TaNb3P4 (Cm)

The starting structure is that of NbP (I4_1md), with 1/4 of the Nb replaced by Ta in one ordered arrangement.

PBEsol: plane-wave DFT (GPAW), gave the structure
PET-OMat-S: machine-learned potential, relaxed for itself

Computing times, on virtual CPUs of a shared server
Method | k-points | One run
PBEsol (GPAW) | 8×8×4 | 4.8 min on 4 CPUs
PET-OMat-S | n/a | under 1 s on 1 CPU
One run is the wall time to compute the 8-atom cell from scratch, at fixed geometry with those k-points, plus any analysis of its bands, orbitals and charges, which differs between methods.

The formation energy's elemental references include orthorhombic P.

The crystal is monoclinic (Cm). Its primitive cell in JSON:
{"lattice_angstrom": [[0.0, -3.3197, 0.0], [-5.8923, 1.6599, 0.0059], [1.8557, 0.0, -6.3591]], "species": ["P", "P", "P", "P", "Nb", "Nb", "Nb", "Ta"], "fractional": [[0.9177, 0.8353, 0.9588], [0.6674, 0.3349, 0.0835], [0.9173, 0.8346, 0.4587], [0.6674, 0.3348, 0.5839], [0.4999, 0.9997, 0.7502], [0.2502, 0.5004, 0.8751], [0.4998, 0.9997, 0.2497], [0.2498, 0.4996, 0.3749]]}

Ta has 6 P at 2.52 Å; Nb has 6 P at 2.51 to 2.52 Å.

Method | Formation energy (eV/atom) | Bulk modulus (GPa)
PBEsol | −1.092 | 206
PET-OMat-S | −0.971 | 189

At 0 K, PBEsol finds no imaginary vibration at the zone centre.